Relaxed structures: LuFeO3

Films of LuFeO3 were cut with (001) or (100) faces. Each has the bulk's composition, and bare surfaces. The in-plane lattice was held at the bulk's, and all atoms relaxed.

The (001) surface of LuFeO3 (Pnma), 10.1 Å film, spin-polarized, relaxed in HSE06:
40
Lattice="5.5535 0 0 0 7.6038 0 0 0 22.498" pbc="T T F"
O 0.779 3.891 6.474
O 0.779 7.515 6.474
O 3.061 1.901 6.604
Lu 5.207 1.901 6.958
Fe 2.463 0.071 7.272
Fe 2.463 3.73 7.272
Lu 5.312 5.703 7.254
O 3.109 5.703 7.355
O 4.488 0.452 8.384
O 4.488 3.35 8.384
O 1.888 0.337 9.05
O 1.888 3.465 9.05
O 0.365 5.703 9.236
Lu 3.259 1.901 9.805
Fe 0.079 0.03 9.927
Fe 0.079 3.772 9.927
Lu 2.465 5.703 10.062
O 5.381 1.901 10.605
O 3.991 4.345 10.974
O 3.991 7.061 10.974
O 1.214 4.345 11.524
O 1.214 7.061 11.524
O 2.604 1.901 11.893
Lu 5.242 5.703 12.436
Fe 2.855 0.03 12.571
Fe 2.855 3.772 12.571
Lu 0.482 1.901 12.693
O 3.142 5.703 13.262
O 4.665 0.337 13.448
O 4.665 3.465 13.448
O 1.711 0.452 14.114
O 1.711 3.35 14.114
O 0.332 5.703 15.143
Fe 5.24 0.071 15.226
Fe 5.24 3.73 15.226
Lu 2.535 5.703 15.244
Lu 2.43 1.901 15.54
O 0.284 1.901 15.894
O 3.556 3.891 16.024
O 3.556 7.515 16.024

The (001) surface of LuFeO3 (Pnma), 10.1 Å film, spin-polarized, relaxed in PBEsol (doubtful):
40
Lattice="5.5157 0 0 0 7.2898 0 0 0 22.498" pbc="T T F"
O 0.678 3.748 6.511
O 0.678 7.186 6.511
O 3.058 1.822 6.774
Lu 5.176 1.822 7.047
Fe 2.34 0.055 7.319
Fe 2.34 3.59 7.319
Lu 5.186 5.467 7.47
O 3.021 5.467 7.601
O 4.562 0.38 8.557
O 4.562 3.264 8.557
O 1.796 0.317 9.136
O 1.796 3.328 9.136
O 0.343 5.467 9.449
Lu 3.318 1.822 9.798
Lu 2.497 5.467 10.013
Fe 0.166 0.043 10.058
Fe 0.166 3.602 10.058
O 5.419 1.822 10.627
O 4.028 4.092 10.959
O 4.028 6.843 10.959
O 1.27 4.092 11.539
O 1.27 6.843 11.539
O 2.661 1.822 11.871
Fe 2.924 0.043 12.44
Fe 2.924 3.602 12.44
Lu 5.255 5.467 12.485
Lu 0.56 1.822 12.7
O 3.101 5.467 13.049
O 4.554 0.317 13.362
O 4.554 3.328 13.362
O 1.804 0.38 13.941
O 1.804 3.264 13.941
O 0.263 5.467 14.897
Lu 2.428 5.467 15.028
Fe 5.098 0.055 15.179
Fe 5.098 3.59 15.179
Lu 2.418 1.822 15.451
O 0.3 1.822 15.724
O 3.436 3.748 15.987
O 3.436 7.186 15.987

The (001) surface of LuFeO3 (Pnma), 10.1 Å film, spin-polarized, relaxed in r2SCAN:
40
Lattice="5.5662 0 0 0 7.5892 0 0 0 22.498" pbc="T T F"
O 0.765 3.889 6.484
O 0.765 7.494 6.484
O 3.067 1.897 6.608
Lu 5.207 1.897 6.959
Fe 2.452 0.072 7.276
Fe 2.452 3.722 7.276
Lu 5.303 5.692 7.278
O 3.107 5.692 7.418
O 4.516 0.457 8.392
O 4.516 3.338 8.392
O 1.907 0.341 9.065
O 1.907 3.454 9.065
O 0.378 5.692 9.234
Lu 3.286 1.897 9.802
Fe 0.082 0.031 9.941
Fe 0.082 3.764 9.941
Lu 2.474 5.692 10.042
O 5.393 1.897 10.628
O 4 4.345 10.966
O 4 7.039 10.966
O 1.217 4.345 11.532
O 1.217 7.039 11.532
O 2.61 1.897 11.87
Lu 5.257 5.692 12.456
Fe 2.865 0.031 12.557
Fe 2.865 3.764 12.557
Lu 0.503 1.897 12.696
O 3.161 5.692 13.264
O 4.691 0.341 13.433
O 4.691 3.454 13.433
O 1.732 0.457 14.106
O 1.732 3.338 14.106
O 0.324 5.692 15.08
Fe 5.235 0.072 15.222
Fe 5.235 3.722 15.222
Lu 2.52 5.692 15.22
Lu 2.424 1.897 15.539
O 0.283 1.897 15.89
O 3.549 3.889 16.014
O 3.549 7.494 16.014
